Relaxed structures: PdNiGeSi

Biaxial strain was applied to PdNiGeSi in the (001) plane. Positive strain is tensile. Indices refer to the conventional cell of the ordered crystal (Pm). The atoms and the rest of the lattice relaxed, so that the only stress is the imposed one.

PdNiGeSi (Pm), +1.5% biaxial strain in the (001) plane, relaxed in PBEsol (Quantum ESPRESSO):
{"group": "Pm", "cell": {"a": 5.553, "b": 3.488, "c": 5.821, "beta": 90.3}, "sites": [["Ge", "1b", 0.3277, 0.5, 0.0898], ["Ge", "1b", 0.8147, 0.5, 0.4194], ["Ni", "1a", 0.5019, 0, 0.3132], ["Ni", "1b", 0.9957, 0.5, 0.8046], ["Pd", "1a", 0.0082, 0, 0.1809], ["Pd", "1b", 0.4871, 0.5, 0.6878], ["Si", "1a", 0.176, 0, 0.5879], ["Si", "1a", 0.6887, 0, 0.9165]]}

PdNiGeSi (Pm), +3% biaxial strain in the (001) plane, relaxed in PBEsol (Quantum ESPRESSO):
{"group": "Pm", "cell": {"a": 5.635, "b": 3.54, "c": 5.724, "beta": 90.31}, "sites": [["Ge", "1b", 0.3254, 0.5, 0.0943], ["Ge", "1b", 0.8145, 0.5, 0.4161], ["Ni", "1a", 0.5014, 0, 0.3134], ["Ni", "1b", 0.9977, 0.5, 0.8029], ["Pd", "1a", 0.0083, 0, 0.1789], ["Pd", "1b", 0.4881, 0.5, 0.6878], ["Si", "1a", 0.1776, 0, 0.5913], ["Si", "1a", 0.6868, 0, 0.9153]]}

PdNiGeSi (Pm), +4.5% biaxial strain in the (001) plane, relaxed in PBEsol (Quantum ESPRESSO):
{"group": "Pm", "cell": {"a": 5.619, "b": 3.592, "c": 5.717, "beta": 90.34}, "sites": [["Ge", "1b", 0.0991, 0.5, 0.3235], ["Ge", "1b", 0.4126, 0.5, 0.8145], ["Ni", "1a", 0.3129, 0, 0.5007], ["Ni", "1b", 0.8018, 0.5, 0.0004], ["Pd", "1a", 0.1771, 0, 0.0084], ["Pd", "1b", 0.6871, 0.5, 0.4889], ["Si", "1a", 0.5955, 0, 0.179], ["Si", "1a", 0.9139, 0, 0.6847]]}

PdNiGeSi (Pm), +4.5% biaxial strain in the (001) plane, other dimensions held, relaxed in PBEsol (Quantum ESPRESSO):
{"group": "Pm", "cell": {"a": 5.717, "b": 3.592, "c": 5.914, "beta": 90.31}, "sites": [["Ge", "1b", 0.3215, 0.5, 0.0911], ["Ge", "1b", 0.8118, 0.5, 0.4185], ["Ni", "1a", 0.496, 0, 0.3117], ["Ni", "1b", 0.0019, 0.5, 0.7997], ["Pd", "1a", 0.0037, 0, 0.1826], ["Pd", "1b", 0.4921, 0.5, 0.692], ["Si", "1a", 0.1821, 0, 0.5883], ["Si", "1a", 0.6908, 0, 0.9161]]}
